Relaxed structures: Th2N2BrCl

In Th2N2BrCl, one Br atom in 4 was replaced by S, Se or Te. All runs used one cell of 24 atoms, in which the atoms and the lattice relaxed.

Th2N2BrCl (P21/m), relaxed in r2SCAN:
{"group": "P2_1/m", "cell": {"a": 7.364, "b": 4.092, "c": 8.193, "beta": 90.29}, "sites": [["Br", "2e", 0.3777, 0.75, 0.1319], ["Cl", "2e", 0.3621, 0.75, 0.6183], ["N", "2e", 0.0007, 0.75, 0.3754], ["N", "2e", 0.0009, 0.25, 0.1255], ["Th", "2e", 0.1545, 0.25, 0.8736], ["Th", "2e", 0.1583, 0.25, 0.3783]]}

S substituting for Br in Th2N2BrCl (P21/m), 1 in 4, spin-polarized, relaxed in r2SCAN:
24
Lattice="8.1711 0.0001 0 4.0855 -7.2735 -0.0046 -4.0856 -0.0037 -8.1759" pbc="T T T"
Br -2.093 -2.763 -8.165
Br 2.093 -2.763 -8.165
N 0 -0.043 -8.159
N 2.043 -7.256 -6.131
N 6.128 -7.256 -6.131
Cl 0 -4.596 -6.117
Cl 4.086 -4.59 -6.053
Th 0 -1.145 -6.086
Th 4.086 -1.136 -6.138
N 4.086 -7.231 -4.084
Th 2.019 -6.059 -4.096
Th 6.152 -6.059 -4.096
Cl 1.983 -2.671 -4.103
Cl 6.188 -2.671 -4.103
N 4.086 -0.007 -4.105
S 8.171 -4.849 -2.057
Br 4.086 -4.498 -2.097
Th 0 -1.134 -2.067
Th 4.086 -1.134 -2.065
N 2.039 -0.007 -2.053
N 6.132 -0.007 -2.053
N 4.085 -7.251 -0.017
Th 6.156 -6.099 -0.013
Th 10.186 -6.099 -0.013

S substituting for Br in Th2N2BrCl (P21/m), 1 in 4, spin-polarized, relaxed in PBEsol:
24
Lattice="8.08 0 0 4.04 -7.0706 -0.0091 -4.04 -0.0086 -8.0727" pbc="T T T"
N 0 -0.047 -8.058
Br -2.032 -2.692 -8.035
Br 2.032 -2.692 -8.035
N 2.021 -7.051 -6.055
N 6.059 -7.051 -6.055
Th 4.04 -1.153 -6.057
Cl 0 -4.447 -6.029
Cl 4.04 -4.445 -6.006
Th 0 -1.154 -6.009
Cl 2.008 -2.621 -4.083
Cl 6.072 -2.621 -4.083
N 4.04 -0.007 -4.053
N 4.04 -7.044 -4.031
Th 1.986 -5.855 -4.026
Th 6.094 -5.855 -4.026
Br 4.04 -4.377 -2.059
S 8.08 -4.548 -2.038
Th 0 -1.202 -2.041
Th 4.04 -1.146 -2.041
N 2.014 -0.033 -2.031
N 6.066 -0.033 -2.031
N 4.04 -7.069 -0.024
Th 6.094 -5.903 -0.038
Th 10.066 -5.903 -0.038

Se substituting for Br in Th2N2BrCl (P21/m), 1 in 4, spin-polarized, relaxed in r2SCAN:
24
Lattice="8.1831 0.0006 0.0001 4.0911 -7.3075 -0.0024 -4.0916 -0.0015 -8.1899" pbc="T T T"
Th 2.061 -6.147 -8.187
Th 6.121 -6.147 -8.187
Br -2.08 -2.764 -8.159
Br 2.08 -2.764 -8.161
N 0 -0.04 -8.175
N 2.046 -7.3 -6.138
N 6.136 -7.3 -6.138
Cl 0.001 -4.632 -6.124
Cl 4.09 -4.634 -6.073
Th 0 -1.157 -6.108
Th 4.092 -1.145 -6.134
N 4.091 -7.281 -4.093
N 8.183 -7.299 -4.109
Th 2.039 -6.105 -4.113
Th 6.143 -6.105 -4.113
Cl 2.02 -2.662 -4.135
Cl 6.163 -2.663 -4.136
Se 8.184 -4.768 -2.059
Br 4.09 -4.529 -2.097
Th 0 -1.132 -2.066
Th 4.091 -1.132 -2.068
N 2.041 -0.003 -2.055
N 6.141 -0.003 -2.055
N 4.091 -7.3 -0.007

Se substituting for Br in Th2N2BrCl (P21/m), 1 in 4, spin-polarized, relaxed in PBEsol:
24
Lattice="8.1011 0.0001 0.0001 4.0505 -7.1073 -0.0081 -4.0506 -0.0076 -8.0947" pbc="T T T"
N 0 -0.045 -8.078
Br -2.032 -2.699 -8.046
Br 2.031 -2.7 -8.046
N 2.027 -7.101 -6.069
N 6.074 -7.101 -6.069
Th 4.05 -1.162 -6.062
Cl -0.001 -4.484 -6.046
Cl 4.052 -4.486 -6.026
Th 0 -1.167 -6.033
N 8.101 -7.105 -4.072
Th 2.008 -5.905 -4.055
Th 6.093 -5.905 -4.055
Cl 2.028 -2.622 -4.112
Cl 6.073 -2.62 -4.108
N 4.05 -7.089 -4.049
Br 4.051 -4.405 -2.066
Se 8.101 -4.515 -2.039
Th 0 -1.176 -2.042
Th 4.051 -1.138 -2.047
N 2.021 -0.022 -2.035
N 6.08 -0.021 -2.035
Th 6.097 -5.952 -0.019
Th 10.105 -5.951 -0.018
N 8.101 -0.006 -0.004

Te substituting for Br in Th2N2BrCl (P21/m), 1 in 4, spin-polarized, relaxed in r2SCAN:
24
Lattice="8.1918 0.0011 0.0002 4.0949 -7.5422 0.0157 -4.0961 0.0172 -8.1887" pbc="T T T"
N 0 -0.029 -8.176
N 4.096 0.002 -8.178
Th 2.048 -6.38 -8.149
Th 6.141 -6.38 -8.149
Br -2.064 -2.796 -8.122
Br 2.064 -2.796 -8.124
Cl 4.095 -4.862 -6.063
Cl -0.001 -4.837 -6.118
Th 0 -1.172 -6.127
Th 4.096 -1.145 -6.115
N -2.045 0.002 -6.133
N 2.045 0.002 -6.133
Cl 2.093 -2.65 -4.174
Cl 6.099 -2.65 -4.173
N 8.191 -7.484 -4.078
Th 2.072 -6.352 -4.112
Th 6.118 -6.351 -4.112
N 0 0.005 -4.098
Br 4.095 -4.718 -2.083
Th 0 -1.126 -2.057
Th 4.096 -1.126 -2.072
N 2.042 0.003 -2.05
N 6.15 0.005 -2.05
Te 8.19 -4.771 -2.04

Te substituting for Br in Th2N2BrCl (P21/m), 1 in 4, spin-polarized, relaxed in PBEsol:
24
Lattice="8.1167 0.0001 0.0001 4.0582 -7.2434 -0.0061 -4.0584 -0.0064 -8.1296" pbc="T T T"
Th 2.033 -6.108 -8.111
Th 6.084 -6.108 -8.111
Br -2.024 -2.734 -8.066
Br 2.024 -2.734 -8.066
N 0 -0.05 -8.111
N 4.058 -0.021 -8.117
Cl 0 -4.609 -6.074
Cl 4.058 -4.625 -6.06
Th 0 -1.19 -6.075
Th 4.058 -1.178 -6.067
N -2.026 -0.018 -6.087
N 2.026 -0.018 -6.087
Cl 2.07 -2.628 -4.155
Cl 6.046 -2.628 -4.155
N 4.058 -7.238 -4.075
N 8.117 -7.225 -4.084
Th 2.039 -6.064 -4.105
Th 6.077 -6.064 -4.105
Br 4.058 -4.505 -2.075
Th 4.058 -1.128 -2.055
N 6.085 -7.243 -2.046
N 10.148 -7.243 -2.046
Te 8.116 -4.531 -2.044
Th 0 -1.126 -2.039
